Relaxed structures: ZrTaCN

Films of ZrTaCN with (11-20) faces were cut to different thicknesses. Each has the bulk's composition, and bare surfaces. The in-plane lattice was held at the bulk's, and all atoms relaxed.

ZrTaCN (R3m), relaxed in PBE (Quantum ESPRESSO):
{"group": "R3m", "cell": {"a": 3.207, "c": 15.82}, "sites": [["C", "3a", 0, 0, 0.0048], ["N", "3a", 0, 0, 0.4956], ["Ta", "3a", 0, 0, 0.7467], ["Zr", "3a", 0, 0, 0.2529]]}

The (11-20) surface of ZrTaCN (R3m), 4.8 Å film, relaxed in PBE (Quantum ESPRESSO):
12
Lattice="5.5888 0.0006 0 -1.8404 5.2402 0 0 0 16.2086" pbc="T T F"
C 4.498 2.662 6.468
Zr 1.054 1.26 6.579
N 1.051 5.218 6.586
Ta 2.75 3.945 6.736
C 5.561 0.034 8.104
Ta 3.795 1.375 8.104
N 1.903 2.59 8.104
Zr -0.011 3.898 8.104
Ta 2.75 3.945 9.472
Zr 1.054 1.26 9.63
N 1.051 5.218 9.622
C 4.498 2.662 9.74

The (11-20) surface of ZrTaCN (R3m), 6.4 Å film, relaxed in PBE (Quantum ESPRESSO):
16
Lattice="5.5888 0.0006 0 -1.8404 5.2402 0 0 0 17.8128" pbc="T T F"
C 4.525 2.662 6.495
Zr 1 1.282 6.575
N 1.053 5.215 6.604
Ta 2.772 3.925 6.769
Ta 3.794 1.337 7.977
N 1.918 2.608 8.048
C 5.537 0.006 8.054
Zr -0.016 3.929 8.07
Zr 0.904 1.309 9.743
C 4.617 2.626 9.759
Ta 2.874 3.957 9.836
N 0.998 5.228 9.765
Ta 3.692 1.305 11.044
N 1.973 2.595 11.209
Zr 0.08 3.903 11.238
C 5.445 0.042 11.318

The (11-20) surface of ZrTaCN (R3m), 8.0 Å film, relaxed in PBE (Quantum ESPRESSO):
20
Lattice="5.5888 0.0006 0 -1.8404 5.2402 0 0 0 19.4171" pbc="T T F"
C 4.537 2.652 6.492
Zr 1.006 1.294 6.592
N 1.055 5.207 6.588
Ta 2.759 3.941 6.766
Ta 3.788 1.347 7.957
Zr -0.009 3.93 8.034
N 1.928 2.63 8.092
C 3.693 5.239 8.069
Zr 0.899 1.298 9.709
C 4.583 2.587 9.709
Ta 2.854 3.909 9.709
N 1.006 5.239 9.709
N 1.928 2.63 11.325
C 3.693 5.239 11.348
Zr -0.009 3.93 11.383
Ta 3.788 1.347 11.46
Ta 2.759 3.941 12.651
Zr 1.006 1.294 12.825
N 1.055 5.207 12.829
C 4.537 2.652 12.926

The (11-20) surface of ZrTaCN (R3m), 9.6 Å film, relaxed in PBE (Quantum ESPRESSO):
24
Lattice="5.5888 0.0006 0 -1.8404 5.2402 0 0 0 21.0214" pbc="T T F"
C 4.531 2.659 6.485
Zr 1.007 1.288 6.591
N 1.062 5.204 6.593
Ta 2.764 3.938 6.759
Ta 3.793 1.352 7.967
Zr -0.011 3.928 8.045
C 5.541 0.01 8.076
N 1.916 2.608 8.089
N 2.853 0.022 9.736
Zr 0.899 1.3 9.69
C 4.59 2.588 9.71
Ta 2.85 3.929 9.679
Ta 3.771 1.309 11.342
N 1.933 2.642 11.285
Zr -0.021 3.92 11.331
C 3.67 5.208 11.311
C 4.62 2.63 12.945
N 0.995 5.228 12.932
Zr 0.909 1.308 12.977
Ta 2.873 3.972 13.055
Ta 3.684 1.318 14.262
N 1.982 2.584 14.429
Zr 0.087 3.908 14.431
C 5.451 0.039 14.536
